Relaxed structures: Co4Pt3Pd2Ni

Films of Co4Pt3Pd2Ni with (110) faces were cut to different thicknesses. Each has the bulk's composition, and bare surfaces. Indices refer to the conventional cell of the ordered crystal (P4/mmm). The in-plane lattice was held at the bulk's, and all atoms relaxed.

Co4Pt3Pd2Ni (P4/mmm), spin-polarized, relaxed in r2SCAN:
{"group": "P4/mmm", "cell": {"a": 2.671, "c": 18.527}, "sites": [["Co", "2g", 0, 0, 0.1006], ["Co", "2g", 0, 0, 0.3019], ["Ni", "1b", 0, 0, 0.5], ["Pd", "2h", 0.5, 0.5, 0.2013], ["Pt", "1c", 0.5, 0.5, 0], ["Pt", "2h", 0.5, 0.5, 0.4003]]}

The (110) surface of Co4Pt3Pd2Ni (P4/mmm), 3.8 Å film, spin-polarized, relaxed in PBEsol:
20
Lattice="18.238 0 0 0 3.7534 0 0 0 14.8768" pbc="T T F"
Pt 0 0 6.511
Pd 3.72 0 6.476
Pt 7.395 0 6.487
Pt 10.843 0 6.487
Pd 14.518 0 6.476
Ni 9.119 1.877 6.537
Co 1.853 1.877 6.72
Co 5.577 1.877 6.707
Co 12.661 1.877 6.707
Co 16.385 1.877 6.72
Co 1.853 0 8.157
Co 5.577 0 8.169
Co 12.661 0 8.169
Co 16.385 0 8.157
Ni 9.119 0 8.339
Pt 0 1.877 8.365
Pd 3.72 1.877 8.4
Pt 7.395 1.877 8.39
Pt 10.843 1.877 8.39
Pd 14.518 1.877 8.4

The (110) surface of Co4Pt3Pd2Ni (P4/mmm), 3.8 Å film, spin-polarized, relaxed in r2SCAN:
20
Lattice="18.5267 0 0 0 3.7771 0 0 0 14.8768" pbc="T T F"
Pt 0 0 6.474
Pd 3.742 0 6.47
Pt 7.454 0 6.486
Pt 11.073 0 6.486
Pd 14.784 0 6.47
Co 1.828 1.889 6.629
Co 5.639 1.889 6.607
Ni 9.263 1.889 6.592
Co 12.888 1.889 6.607
Co 16.698 1.889 6.629
Co 1.828 0 8.247
Co 16.698 0 8.247
Co 5.639 0 8.27
Ni 9.263 0 8.284
Co 12.888 0 8.27
Pt 0 1.889 8.403
Pd 3.742 1.889 8.407
Pt 7.454 1.889 8.391
Pt 11.073 1.889 8.391
Pd 14.784 1.889 8.407

The (110) surface of Co4Pt3Pd2Ni (P4/mmm), 5.6 Å film, spin-polarized, relaxed in PBEsol:
30
Lattice="18.238 0 0 0 3.7534 0 0 0 16.7536" pbc="T T F"
Pt 0 0 6.517
Pd 3.676 0 6.49
Pt 7.298 0 6.503
Pt 10.94 0 6.503
Pd 14.562 0 6.49
Co 1.809 1.877 6.626
Co 5.538 1.877 6.613
Ni 9.119 1.877 6.567
Co 12.7 1.877 6.613
Co 16.429 1.877 6.626
Co 1.856 0 8.377
Co 5.5 0 8.377
Ni 9.119 0 8.377
Co 12.738 0 8.377
Co 16.382 0 8.377
Pt 0 1.877 8.377
Pd 3.672 1.877 8.377
Pt 7.313 1.877 8.377
Pt 10.925 1.877 8.377
Pd 14.566 1.877 8.377
Co 1.809 1.877 10.128
Co 5.538 1.877 10.14
Co 12.7 1.877 10.14
Co 16.429 1.877 10.128
Pt 0 0 10.237
Ni 9.119 1.877 10.187
Pd 3.676 0 10.264
Pt 7.298 0 10.251
Pt 10.94 0 10.251
Pd 14.562 0 10.264

The (110) surface of Co4Pt3Pd2Ni (P4/mmm), 5.6 Å film, spin-polarized, relaxed in r2SCAN:
30
Lattice="18.5267 0 0 0 3.7771 0 0 0 16.7536" pbc="T T F"
Pd 3.726 0 6.425
Pd 14.8 0 6.425
Pt 0 0 6.478
Pt 7.431 0 6.481
Pt 11.095 0 6.481
Co 1.846 1.889 6.6
Co 5.619 1.889 6.561
Ni 9.263 1.889 6.582
Co 12.908 1.889 6.561
Co 16.681 1.889 6.6
Co 1.891 0 8.377
Co 5.574 0 8.377
Ni 9.263 0 8.377
Co 12.952 0 8.377
Co 16.636 0 8.377
Pt 0 1.889 8.377
Pd 3.744 1.889 8.377
Pt 7.438 1.889 8.377
Pt 11.089 1.889 8.377
Pd 14.783 1.889 8.377
Co 1.846 1.889 10.153
Co 5.619 1.889 10.193
Ni 9.263 1.889 10.172
Co 12.908 1.889 10.193
Co 16.681 1.889 10.153
Pt 0 0 10.275
Pd 3.726 0 10.329
Pt 7.431 0 10.273
Pt 11.095 0 10.273
Pd 14.8 0 10.329

The (110) surface of Co4Pt3Pd2Ni (P4/mmm), 7.5 Å film, spin-polarized, relaxed in PBEsol:
40
Lattice="18.238 0 0 0 3.7534 0 0 0 18.6304" pbc="T T F"
Pt 0 0 6.526
Pd 3.649 0 6.466
Pt 7.341 0 6.504
Pt 10.897 0 6.504
Pd 14.589 0 6.466
Co 5.52 1.877 6.622
Ni 9.119 1.877 6.612
Co 12.718 1.877 6.622
Co 1.817 1.877 6.652
Co 16.421 1.877 6.652
Co 5.484 0 8.247
Co 12.754 0 8.247
Co 1.853 0 8.285
Co 16.385 0 8.285
Ni 9.119 0 8.387
Pt 0 1.877 8.391
Pd 3.675 1.877 8.379
Pt 7.276 1.877 8.388
Pt 10.963 1.877 8.388
Pd 14.563 1.877 8.379
Pt 0 0 10.239
Pt 7.276 0 10.243
Pt 10.963 0 10.243
Ni 9.119 1.877 10.243
Pd 3.675 0 10.252
Pd 14.563 0 10.252
Co 1.853 1.877 10.345
Co 16.385 1.877 10.345
Co 5.484 1.877 10.383
Co 12.754 1.877 10.383
Co 1.817 0 11.979
Co 5.52 0 12.008
Ni 9.119 0 12.018
Co 12.718 0 12.008
Co 16.421 0 11.979
Pt 0 1.877 12.104
Pt 7.341 1.877 12.127
Pt 10.897 1.877 12.127
Pd 3.649 1.877 12.165
Pd 14.589 1.877 12.165

The (110) surface of Co4Pt3Pd2Ni (P4/mmm), 7.5 Å film, spin-polarized, relaxed in r2SCAN:
40
Lattice="18.5267 0 0 0 3.7771 0 0 0 18.6304" pbc="T T F"
Pt 0 0 6.448
Pd 3.715 0 6.41
Pd 14.812 0 6.41
Pt 7.435 0 6.47
Pt 11.092 0 6.47
Co 1.829 1.889 6.568
Co 5.615 1.889 6.564
Ni 9.263 1.889 6.572
Co 12.912 1.889 6.564
Co 16.697 1.889 6.568
Co 1.866 0 8.33
Co 5.564 0 8.31
Ni 9.263 0 8.341
Co 12.963 0 8.31
Co 16.661 0 8.33
Pd 3.72 1.889 8.35
Pd 14.807 1.889 8.35
Pt 0 1.889 8.361
Pt 7.426 1.889 8.367
Pt 11.101 1.889 8.367
Pt 0 0 10.27
Pd 3.72 0 10.28
Pt 7.426 0 10.264
Pt 11.101 0 10.264
Pd 14.807 0 10.28
Co 1.866 1.889 10.3
Co 5.564 1.889 10.32
Ni 9.263 1.889 10.29
Co 12.963 1.889 10.32
Co 16.661 1.889 10.3
Co 1.829 0 12.062
Co 5.615 0 12.067
Ni 9.263 0 12.058
Co 12.912 0 12.067
Co 16.697 0 12.062
Pt 0 1.889 12.182
Pd 3.715 1.889 12.22
Pt 7.435 1.889 12.16
Pt 11.092 1.889 12.16
Pd 14.812 1.889 12.22
